Fe4Co3NiAl8 (Pm-3m)

Fe4Co3NiAl8 was built from FeNiAl2 (Fm-3m) by replacing 75% of the Ni by Co in an ordered pattern.

How was it computed?
The geometry is from PBE (420 eV cutoff) under symmetry constraints. Values from the machine-learned potential PET-OMat-S and r2SCAN follow a separate relaxation.

Computing times, on virtual CPUs of a shared Intel Xeon (Granite Rapids) server
Method | k-points | One run
PBE | 5×5×5 | 32 s on 1 CPU
r2SCAN | 5×5×5 | 39 s on 1 CPU
PET-OMat-S | n/a | under 1 s on 1 CPU
One run is the wall time to compute the 16-atom cell from scratch, at fixed geometry with those k-points, plus any analysis of its bands, orbitals and charges, which differs between methods.

The density of states is a broadened average over interpolated bands, and can be 20% or more from the value at the Fermi level itself. The orbitals' densities at the program's own Fermi level add up to more than the PBE density of states. Two such values in three are over 10% too low, and some by half. The properties listed below are for a state with no moment on Co, Fe or Ni.

Where are the atoms?
The crystal is cubic (Pm-3m). Its primitive cell in extended XYZ format, in Å:
16
Lattice="0 -5.7243 0 -5.7243 0 0 0 0 -5.7243" pbc="T T T"
Al -1.417 -1.417 -1.445
Al -4.307 -1.417 -4.279
Al -1.417 -4.307 -4.279
Al -4.307 -4.307 -1.445
Al -4.307 -4.307 -4.279
Al -1.417 -4.307 -1.445
Al -4.307 -1.417 -1.445
Al -1.417 -1.417 -4.279
Fe -2.862 -2.862 -2.862
Fe 0 -2.862 0
Fe -2.862 0 0
Fe 0 0 -2.862
Co 0 0 0
Co -2.862 0 -2.862
Co 0 -2.862 -2.862
Ni -2.862 -2.862 0

What does the calculation predict?
Method | Formation energy (eV/atom) | Volume per atom (Å³) | Bulk modulus (GPa) | Density of states within 0.4 eV of E_F (states/eV per atom)
PBE | −0.480 | 11.72 | 178 | 0.62
PET-OMat-S | −0.490 | 11.69 | 172 | n/a
r2SCAN | −0.368 | 11.39 | n/a | 0.47

It has no band gap in PBE, and the states at the Fermi level are mainly Fe d and Co d. The force field EAM disagrees on the volume per atom, giving 13.21 Å³.

What is known of its stability?
At 0 K, PET-OMat-S finds no imaginary vibration at the zone centre. Its PBE energy of mixing from FeNiAl2 and FeCoAl2 in the Fm-3m structure is −10 meV/atom.